Relaxed structures: KBe2BO3F2

The crystal structure of KBe2BO3F2 was changed from R-3c to R32 or C2. The composition was held, and the atoms and the lattice relaxed within each structure's symmetry.

KBe2BO3F2 (R-3c), relaxed in PBEsol (VASP):
{"group": "R-3c", "cell": {"a": 4.432, "c": 37.599}, "sites": [["B", "6a", 0, 0, 0.25], ["Be", "12c", 0, 0, 0.0986], ["F", "12c", 0, 0, 0.1394], ["K", "6b", 0, 0, 0], ["O", "18e", 0, 0.3101, 0.25]]}
